CaZn2In (P4/mmm)

CaZn2In was built from CaAu2In (P4/mmm) by replacing Au by Zn.

r2SCAN: meta-GGA DFT (our DFT code), gave the structure
HSE06: hybrid DFT (our DFT code), relaxed for itself

Computing times, on virtual CPUs of a shared AMD EPYC server
Method | k-points | One run
r2SCAN (our DFT code) | 8×8×9 | 32 s on 1 CPU
MS2 (GPAW) | 8×8×9 | not given
HSE06 (our DFT code) | 7×7×7 | 36 s on 2 CPUs
One run is the wall time to compute the 4-atom cell from scratch, at fixed geometry with those k-points, plus any analysis of its bands, orbitals and charges, which differs between methods.

A machine-learned potential finds that this structure, once disturbed, distorts and gains at least 21 meV per atom. The plasma energy is the unscreened one, from the bands' slopes on the Fermi surface, which was sampled on a fine grid of its own, and not on the k-mesh. It is not the plasmon's energy, which is shifted by transitions between bands. Among metals that have been measured, Drude fits to optical data mostly come within 10% of such values for simple and noble metals. They are up to about 40% lower for transition metals and their compounds, and lower still for strongly correlated ones. The mean over directions is a root mean square. The product ρλ of resistivity and mean free path follows from the Fermi surface alone, which was sampled on a fine grid of its own, and not on the k-mesh. It assumes one mean free path λ for all electrons, and gives neither ρ nor λ by itself. The smaller it is, the less resistivity a thin film's or wire's surfaces add. As a guide to real films it is rough: among metals that have been measured, fits to resistivity against thickness match it for some, and are larger for most, at times tenfold. The mean over directions is a harmonic one. HSE06 tends to make a metal's bands too wide and its moments too large, so a GGA is often nearer to measurement.

The crystal is tetragonal (P4/mmm). Its primitive cell in extended XYZ format, in Å:
4
Lattice="4.5549 0 0 0 4.5549 0 0 0 4.1313" pbc="T T T"
Ca 0 0 0
In 2.277 2.277 0
Zn 0 2.277 2.066
Zn 2.277 0 2.066

Method | Formation energy (eV/atom) | Volume per atom (Å³) | Drude plasma energy (mean over directions), in eV | Resistivity times mean free path, ρλ (mean over directions), in 10⁻¹⁶ Ω m²
r2SCAN | −0.166 | 21.43 | 7.66 | 8.65
HSE06 | −0.146 | 22.31 | n/a | n/a

It has no band gap in r2SCAN. It has none in HSE06 either. LDA in the program VASP disagrees on the volume per atom, giving 19.86 Å³.

At 0 K, r2SCAN finds no imaginary vibration at the zone centre, though the machine-learned potential PET-OMAD-S finds it unstable, with imaginary vibration in a supercell of 32 atoms (down to 57i cm⁻¹).